Relaxed structures: ZnHfN2

In ZnHfN2, a fraction x of the Zn atoms was replaced by Mg. Every composition used one cell of 16 atoms with 4 of these sites, and the atoms and the lattice relaxed.

ZnHfN2 (Fdd2), relaxed in HSE06 (VASP):
{"group": "Fdd2", "cell": {"a": 6.665, "b": 6.667, "c": 9.725}, "sites": [["Hf", "8a", 0, 0, 0.5], ["N", "16b", 0.0037, 0.2537, 0.875], ["Zn", "8a", 0, 0, 0]]}

ZnHfN2 (started in Fdd2), relaxed in PBEsol (VASP) (doubtful: it relaxed to a cell whose proportions differ from the given one's by over 8%):
{"group": "I-42d", "cell": {"a": 4.675, "c": 9.707}, "sites": [["Hf", "4b", 0, 0, 0.5], ["N", "8d", 0.2474, 0.25, 0.625], ["Zn", "4a", 0, 0, 0]]}

ZnHfN2 (Fdd2), relaxed in r2SCAN (VASP):
{"group": "Fdd2", "cell": {"a": 6.646, "b": 6.648, "c": 9.723}, "sites": [["Hf", "8a", 0, 0, 0.5001], ["N", "16b", 0.0022, 0.2523, 0.8751], ["Zn", "8a", 0, 0, 0.9998]]}

MgZn3Hf4N8 (C2), relaxed in r2SCAN (VASP):
{"group": "C2", "cell": {"a": 6.69, "b": 9.689, "c": 6.691, "beta": 90.05}, "sites": [["Hf", "2a", 0, 0.501, 0], ["Hf", "2b", 0, 0.9991, 0.5], ["Hf", "4c", 0.2494, 0.7501, 0.2535], ["Mg", "2a", 0, 0.0002, 0], ["N", "4c", 0.0027, 0.8744, 0.2541], ["N", "4c", 0.0033, 0.3754, 0.753], ["N", "4c", 0.2459, 0.6261, 0.0062], ["N", "4c", 0.247, 0.1243, 0.4999], ["Zn", "2b", 0, 0.4997, 0.5], ["Zn", "4c", 0.2499, 0.2498, 0.2479]]}

MgZnHf2N4 (C2), relaxed in HSE06 (VASP):
{"group": "C2", "cell": {"a": 6.741, "b": 9.658, "c": 4.767, "beta": 134.99}, "sites": [["Hf", "2a", 0, 0.5, 0], ["Hf", "2b", 0, 0.75, 0.5], ["Mg", "2b", 0, 0.25, 0.5], ["N", "4c", 0.2392, 0.6249, 0.9887], ["N", "4c", 0.2495, 0.8751, 0.5103], ["Zn", "2a", 0, 0, 0]]}

MgZnHf2N4 (started in C2), relaxed in PBEsol (VASP) (doubtful: it relaxed to a cell whose proportions differ from the given one's by over 8%):
{"group": "I-4", "cell": {"a": 4.749, "c": 9.63}, "sites": [["Hf", "2b", 0, 0, 0.5], ["Hf", "2c", 0, 0.5, 0.25], ["Mg", "2d", 0, 0.5, 0.75], ["N", "8g", 0.2419, 0.7479, 0.3758], ["Zn", "2a", 0, 0, 0]]}

MgZnHf2N4 (C2), relaxed in r2SCAN (VASP):
{"group": "C2", "cell": {"a": 6.732, "b": 9.656, "c": 4.761, "beta": 134.99}, "sites": [["Hf", "2a", 0, 0.5, 0], ["Hf", "2b", 0, 0.75, 0.5], ["Mg", "2b", 0, 0.25, 0.5], ["N", "4c", 0.2413, 0.6246, 0.4923], ["N", "4c", 0.249, 0.8753, 0.9903], ["Zn", "2a", 0, 0.0001, 0]]}

Mg3ZnHf4N8 (C2), relaxed in PBEsol (VASP) (doubtful: it relaxed to a cell whose proportions differ from the given one's by over 8%):
{"group": "C2", "cell": {"a": 6.76, "b": 9.617, "c": 6.76, "beta": 90.04}, "sites": [["Hf", "2a", 0, 0.499, 0], ["Hf", "2b", 0, 0.001, 0.5], ["Hf", "4c", 0.2496, 0.25, 0.253], ["Mg", "2a", 0, 0.9998, 0], ["Mg", "4c", 0.2494, 0.25, 0.7505], ["N", "4c", 0.0057, 0.1252, 0.2557], ["N", "4c", 0.006, 0.6239, 0.754], ["N", "4c", 0.2442, 0.374, 0.008], ["N", "4c", 0.2462, 0.8769, 0.5038], ["Zn", "2b", 0, 0.5003, 0.5]]}

Mg3ZnHf4N8 (C2), relaxed in r2SCAN (VASP):
{"group": "C2", "cell": {"a": 6.771, "b": 9.645, "c": 6.772, "beta": 90.03}, "sites": [["Hf", "2a", 0, 0.499, 0], ["Hf", "2b", 0, 0.001, 0.5], ["Hf", "4c", 0.2496, 0.25, 0.2525], ["Mg", "2a", 0, 0.9998, 0], ["Mg", "4c", 0.2493, 0.25, 0.7507], ["N", "4c", 0.0056, 0.6244, 0.7547], ["N", "4c", 0.0056, 0.1252, 0.2555], ["N", "4c", 0.2444, 0.3741, 0.0076], ["N", "4c", 0.2454, 0.8762, 0.5036], ["Zn", "2b", 0, 0.5003, 0.5]]}

MgHfN2 (Fdd2), relaxed in HSE06 (VASP):
{"group": "Fdd2", "cell": {"a": 6.808, "b": 6.81, "c": 9.625}, "sites": [["Hf", "8a", 0, 0, 0.5], ["Mg", "8a", 0, 0, 0], ["N", "16b", 0.007, 0.257, 0.875]]}

MgHfN2 (started in Fdd2), relaxed in PBEsol (VASP) (doubtful: it relaxed to a cell whose proportions differ from the given one's by over 8%):
{"group": "I-42d", "cell": {"a": 4.812, "c": 9.606}, "sites": [["Hf", "4b", 0, 0, 0.5], ["Mg", "4a", 0, 0, 0], ["N", "8d", 0.2366, 0.25, 0.625]]}

MgHfN2 (started in Fdd2), relaxed in r2SCAN (VASP):
{"group": "I-42d", "cell": {"a": 4.815, "c": 9.633}, "sites": [["Hf", "4b", 0, 0, 0.5], ["Mg", "4a", 0, 0, 0], ["N", "8d", 0.2373, 0.25, 0.625]]}
